Relaxed structures: Sr2Ag2SeTeF2

The Se and Te atoms of Sr2Ag2SeTeF2 were arranged in different patterns on the sites that they share. All patterns used one cell of 24 atoms with 6 of these sites, and the atoms and the lattice relaxed.

Sr2Ag2SeTeF2 (P4mm), relaxed in PBEsol:
{"group": "P4mm", "cell": {"a": 4.208, "c": 9.31}, "sites": [["Ag", "2c", 0, 0.5, 0.0008], ["F", "2c", 0, 0.5, 0.4794], ["Se", "1b", 0.5, 0.5, 0.1897], ["Sr", "1a", 0, 0, 0.3331], ["Sr", "1b", 0.5, 0.5, 0.62], ["Te", "1a", 0, 0, 0.7951]]}

Sr2Ag2SeTeF2 (Cmm2), relaxed in PBEsol:
{"group": "Cmm2", "cell": {"a": 5.974, "b": 17.834, "c": 9.296}, "sites": [["Ag", "4c", 0.25, 0.25, 0.0062], ["Ag", "8f", 0.2391, 0.0832, 0.9844], ["F", "4c", 0.25, 0.25, 0.4845], ["F", "8f", 0.2481, 0.4169, 0.4847], ["Se", "2a", 0, 0, 0.7858], ["Se", "4e", 0, 0.1649, 0.189], ["Sr", "2a", 0, 0, 0.3424], ["Sr", "2b", 0, 0.5, 0.6305], ["Sr", "4e", 0, 0.1637, 0.6258], ["Sr", "4e", 0, 0.3306, 0.339], ["Te", "2b", 0, 0.5, 0.1804], ["Te", "4e", 0, 0.3309, 0.7948]]}

Sr2Ag2SeTeF2 (Cmm2), relaxed in r2SCAN:
{"group": "Cmm2", "cell": {"a": 6.026, "b": 17.986, "c": 9.514}, "sites": [["Ag", "4c", 0.25, 0.25, 0.0057], ["Ag", "8f", 0.2384, 0.4168, 0.9844], ["F", "4c", 0.25, 0.25, 0.4851], ["F", "8f", 0.2482, 0.0832, 0.4846], ["Se", "2b", 0, 0.5, 0.7841], ["Se", "4e", 0, 0.3345, 0.1903], ["Sr", "2a", 0, 0, 0.6273], ["Sr", "2b", 0, 0.5, 0.3451], ["Sr", "4e", 0, 0.1694, 0.3419], ["Sr", "4e", 0, 0.3362, 0.6234], ["Te", "2a", 0, 0, 0.1805], ["Te", "4e", 0, 0.1686, 0.7944]]}

Sr2Ag2SeTeF2 (Cm), relaxed in PBEsol:
{"group": "Cm", "cell": {"a": 17.914, "b": 5.955, "c": 9.288, "beta": 90.11}, "sites": [["Ag", "4b", 0.0786, 0.2498, 0.9841], ["Ag", "4b", 0.2532, 0.2557, 0.9967], ["Ag", "4b", 0.418, 0.2551, 0.9947], ["F", "4b", 0.0815, 0.2504, 0.4849], ["F", "4b", 0.251, 0.2492, 0.4844], ["F", "4b", 0.4176, 0.2488, 0.4846], ["Se", "2a", 0.3356, 0.5, 0.1902], ["Se", "2a", 0.4979, 0.5, 0.7898], ["Se", "2a", 0.4996, 0, 0.1843], ["Sr", "2a", 0.0002, 0.5, 0.6313], ["Sr", "2a", 0.1642, 0, 0.6247], ["Sr", "2a", 0.1665, 0.5, 0.3446], ["Sr", "2a", 0.3361, 0, 0.3382], ["Sr", "2a", 0.3361, 0.5, 0.6259], ["Sr", "2a", 0.4971, 0.5, 0.3377], ["Te", "2a", 0.1646, 0, 0.1838], ["Te", "2a", 0.1675, 0.5, 0.7919], ["Te", "2a", 0.3346, 0, 0.7938]]}

Sr2Ag2SeTeF2 (Cm), relaxed in r2SCAN:
{"group": "Cm", "cell": {"a": 18.068, "b": 6.005, "c": 9.507, "beta": 90.11}, "sites": [["Ag", "4b", 0.0782, 0.2497, 0.984], ["Ag", "4b", 0.2534, 0.256, 0.9962], ["Ag", "4b", 0.4181, 0.2555, 0.9947], ["F", "4b", 0.0816, 0.2503, 0.4847], ["F", "4b", 0.2509, 0.2492, 0.4846], ["F", "4b", 0.4176, 0.2489, 0.4847], ["Se", "2a", 0.3357, 0.5, 0.1913], ["Se", "2a", 0.4981, 0.5, 0.7882], ["Se", "2a", 0.4993, 0, 0.1857], ["Sr", "2a", 0.0002, 0.5, 0.6282], ["Sr", "2a", 0.1643, 0, 0.6222], ["Sr", "2a", 0.1665, 0.5, 0.3471], ["Sr", "2a", 0.3361, 0, 0.3412], ["Sr", "2a", 0.3361, 0.5, 0.6234], ["Sr", "2a", 0.4972, 0.5, 0.3406], ["Te", "2a", 0.1648, 0, 0.1837], ["Te", "2a", 0.1671, 0.5, 0.7915], ["Te", "2a", 0.335, 0, 0.7935]]}
